Magnetic moments of Sc5Cr2B2C5 (Cmmm)

The starting structure is that of Sc5Re2C7 (Cmmm), with Re replaced by Cr, and the C on one of its sites replaced by B.

Method
VASP relaxed the atoms and the lattice in PBE, with PBE PAW potentials (B, C, Sc_sv, Cr_pv), a 520 eV cutoff, Gaussian smearing of 0.1 eV and 4×4×8 k-points along the computed cell's own vectors. The spins are collinear and spin–orbit coupling is left out, so no moment has an orbital part. An atom's moment is the part within a sphere round it, so the atoms' moments needn't add up to the cell's.

Computing times, on virtual CPUs of a shared Intel Xeon server
Method | k-points | Work | Runs | Total CPU time
PBE (VASP) | 4×4×8 | 1 cell of 14 atoms, relaxed | 7 | 10 h
A total includes any relaxation, mostly from another method's geometry, and further runs for band edges, spin states, other properties or references, whose cells and meshes can differ.

The PBE formation energy is against the pure elements, each relaxed by the same method, and has no fitted corrections. In a test on known compounds, such values lay typically 0.05 eV per atom from measured enthalpies, and over 0.18 in one case of ten. It doesn't show whether the crystal is stable against other compounds.

Structure
The crystal is orthorhombic (Cmmm). Its 14-atom cell in fractional coordinates:
a, b, c = 7.982, 7.982, 3.193 Å; α, β, γ = 90°, 90°, 122.61°
B 0.187 0.187 0
B 0.813 0.813 0
C 0 0 0
C 0 0.5 0
C 0.5 0 0
C 0.6273 0.3727 0.5
C 0.3727 0.6273 0.5
Sc 0.0739 0.3424 0.5
Sc 0.3424 0.0739 0.5
Sc 0.5 0.5 0
Sc 0.9261 0.6576 0.5
Sc 0.6576 0.9261 0.5
Cr 0.7094 0.2906 0
Cr 0.2906 0.7094 0

Spin moments in μB, in the same order of atoms:
PBE: 0.00 0.00 0.00 0.00 0.00 0.00 0.00 0.00 0.00 0.00 0.00 0.00 0.00 0.00

Results
Property | Method and value
Net spin moment of the 14-atom cell | PBE gives 0.00 μB
Formation energy | PBE gives −0.327 eV/atom
Volume | PBE gives 12.24 Å³ per atom

In PBE the state given has no atom with a moment of 0.1 μB or more, and no gap or one of under 0.1 eV. Its spins started with sizes of 3 μB on Cr. The crystal was first relaxed from a start with parallel spins, and two other patterns of signs were then tried at that geometry. Both ended with much the same moments as the first. An order that wasn't tried may lie lower. The relaxation kept the symmetry of the atoms and their starting spins. Any distortions of under 0.02 Å were then averaged out.